Relaxed structures: RuAgCu2

In RuAgCu2, every Cu atom was replaced by Rh or Pt. Each began in the structure of RuAgCu2, and the atoms and the lattice relaxed within its symmetry.

RuAgCu2 (P3m1), relaxed in vdW-DF2 (SIESTA):
{"group": "P3m1", "cell": {"a": 2.767, "c": 9.231}, "sites": [["Ag", "1c", "2/3", "1/3", 0.3853], ["Cu", "1b", "1/3", "2/3", 0.6425], ["Cu", "1c", "2/3", "1/3", 0.866], ["Ru", "1b", "1/3", "2/3", 0.1062]]}

RuAgRh2 (P3m1), relaxed in PBE (VASP):
{"group": "P3m1", "cell": {"a": 2.746, "c": 9.11}, "sites": [["Ag", "1c", "2/3", "1/3", 0.3742], ["Rh", "1b", "1/3", "2/3", 0.6388], ["Rh", "1c", "2/3", "1/3", 0.8801], ["Ru", "1b", "1/3", "2/3", 0.1069]]}

RuAgRh2 (P3m1), relaxed in vdW-DF2 (SIESTA):
{"group": "P3m1", "cell": {"a": 2.837, "c": 9.429}, "sites": [["Ag", "1c", "2/3", "1/3", 0.3743], ["Rh", "1b", "1/3", "2/3", 0.6393], ["Rh", "1c", "2/3", "1/3", 0.8803], ["Ru", "1b", "1/3", "2/3", 0.1061]]}

RuAgPt2 (P3m1), relaxed in PBE (VASP):
{"group": "P3m1", "cell": {"a": 2.771, "c": 9.415}, "sites": [["Ag", "1c", "2/3", "1/3", 0.3702], ["Pt", "1b", "1/3", "2/3", 0.6296], ["Pt", "1c", "2/3", "1/3", 0.886], ["Ru", "1b", "1/3", "2/3", 0.1143]]}

RuAgPt2 (P3m1), relaxed in r2SCAN (our DFT code):
{"group": "P3m1", "cell": {"a": 2.748, "c": 9.373}, "sites": [["Ag", "1c", "2/3", "1/3", 0.3702], ["Pt", "1b", "1/3", "2/3", 0.6289], ["Pt", "1c", "2/3", "1/3", 0.8864], ["Ru", "1b", "1/3", "2/3", 0.1145]]}

RuAgPt2 (P3m1), relaxed in vdW-DF2 (SIESTA):
{"group": "P3m1", "cell": {"a": 2.871, "c": 9.732}, "sites": [["Ag", "1c", "2/3", "1/3", 0.3704], ["Pt", "1b", "1/3", "2/3", 0.629], ["Pt", "1c", "2/3", "1/3", 0.8865], ["Ru", "1b", "1/3", "2/3", 0.1141]]}

RuAgRh2 (P3m1), held on the lattice of RuAgCu2, relaxed in PBEsol (our DFT code):
{"group": "P3m1", "cell": {"a": 2.652, "c": 8.761}, "sites": [["Ag", "1c", "2/3", "1/3", 0.3745], ["Rh", "1b", "1/3", "2/3", 0.6353], ["Rh", "1c", "2/3", "1/3", 0.879], ["Ru", "1b", "1/3", "2/3", 0.1112]]}

RuAgRh2 (P3m1), held on the lattice of RuAgCu2, relaxed in PBE (VASP):
{"group": "P3m1", "cell": {"a": 2.692, "c": 8.943}, "sites": [["Ag", "1c", "2/3", "1/3", 0.3743], ["Rh", "1b", "1/3", "2/3", 0.6364], ["Rh", "1c", "2/3", "1/3", 0.8794], ["Ru", "1b", "1/3", "2/3", 0.1098]]}

RuAgRh2 (P3m1), held on the lattice of RuAgCu2, relaxed in r2SCAN (our DFT code):
{"group": "P3m1", "cell": {"a": 2.664, "c": 8.844}, "sites": [["Ag", "1c", "2/3", "1/3", 0.3745], ["Rh", "1b", "1/3", "2/3", 0.6358], ["Rh", "1c", "2/3", "1/3", 0.8795], ["Ru", "1b", "1/3", "2/3", 0.1101]]}

RuAgRh2 (P3m1), held on the lattice of RuAgCu2, relaxed in vdW-DF2 (SIESTA):
{"group": "P3m1", "cell": {"a": 2.767, "c": 9.233}, "sites": [["Ag", "1c", "2/3", "1/3", 0.3744], ["Rh", "1b", "1/3", "2/3", 0.6364], ["Rh", "1c", "2/3", "1/3", 0.8796], ["Ru", "1b", "1/3", "2/3", 0.1096]]}
